Relaxed structures: LiCl

In LiCl, a fraction x of the Li atoms was replaced by Na. Every composition used one cell of 8 atoms with 4 of these sites, and the atoms and the lattice relaxed.

LiCl (Fm-3m), relaxed in PBE+D4 (CP2K):
{"group": "Fm-3m", "cell": {"a": 5.103}, "sites": [["Cl", "4b", 0, 0, 0.5], ["Li", "4a", 0, 0, 0]]}

NaLi3Cl4 (Pm-3m), relaxed in PBEsol (VASP):
{"group": "Pm-3m", "cell": {"a": 5.233}, "sites": [["Cl", "1b", 0.5, 0.5, 0.5], ["Cl", "3d", 0, 0, 0.5], ["Li", "3c", 0, 0.5, 0.5], ["Na", "1a", 0, 0, 0]]}

NaLi3Cl4 (Pm-3m), relaxed in PBE+D4 (CP2K):
{"group": "Pm-3m", "cell": {"a": 5.28}, "sites": [["Cl", "1b", 0.5, 0.5, 0.5], ["Cl", "3d", 0, 0, 0.5], ["Li", "3c", 0, 0.5, 0.5], ["Na", "1a", 0, 0, 0]]}

NaLiCl2 (P4/mmm), relaxed in PBEsol (VASP):
{"group": "P4/mmm", "cell": {"a": 3.801, "c": 5.372}, "sites": [["Cl", "1b", 0, 0, 0.5], ["Cl", "1c", 0.5, 0.5, 0], ["Li", "1d", 0.5, 0.5, 0.5], ["Na", "1a", 0, 0, 0]]}

NaLiCl2 (P4/mmm), relaxed in PBE (Quantum ESPRESSO):
{"group": "P4/mmm", "cell": {"a": 3.868, "c": 5.466}, "sites": [["Cl", "1b", 0, 0, 0.5], ["Cl", "1c", 0.5, 0.5, 0], ["Li", "1d", 0.5, 0.5, 0.5], ["Na", "1a", 0, 0, 0]]}

NaLiCl2 (P4/mmm), relaxed in PBE+D4 (CP2K):
{"group": "P4/mmm", "cell": {"a": 3.839, "c": 5.426}, "sites": [["Cl", "1b", 0, 0, 0.5], ["Cl", "1c", 0.5, 0.5, 0], ["Li", "1d", 0.5, 0.5, 0.5], ["Na", "1a", 0, 0, 0]]}

Na3LiCl4 (Pm-3m), unstable to distortion according to a learned potential, relaxed in PBEsol (VASP):
{"group": "Pm-3m", "cell": {"a": 5.496}, "sites": [["Cl", "1a", 0, 0, 0], ["Cl", "3c", 0, 0.5, 0.5], ["Li", "1b", 0.5, 0.5, 0.5], ["Na", "3d", 0, 0, 0.5]]}

Na3LiCl4 (Pm-3m), unstable to distortion according to a learned potential, relaxed in PBE (Quantum ESPRESSO):
{"group": "Pm-3m", "cell": {"a": 5.592}, "sites": [["Cl", "1a", 0, 0, 0], ["Cl", "3c", 0, 0.5, 0.5], ["Li", "1b", 0.5, 0.5, 0.5], ["Na", "3d", 0, 0, 0.5]]}

Na3LiCl4 (Pm-3m), unstable to distortion according to a learned potential, relaxed in PBE+D4 (CP2K):
{"group": "Pm-3m", "cell": {"a": 5.556}, "sites": [["Cl", "1a", 0, 0, 0], ["Cl", "3c", 0, 0.5, 0.5], ["Li", "1b", 0.5, 0.5, 0.5], ["Na", "3d", 0, 0, 0.5]]}

NaCl (Fm-3m), relaxed in PBE+D4 (CP2K):
{"group": "Fm-3m", "cell": {"a": 5.667}, "sites": [["Cl", "4b", 0, 0, 0.5], ["Na", "4a", 0, 0, 0]]}
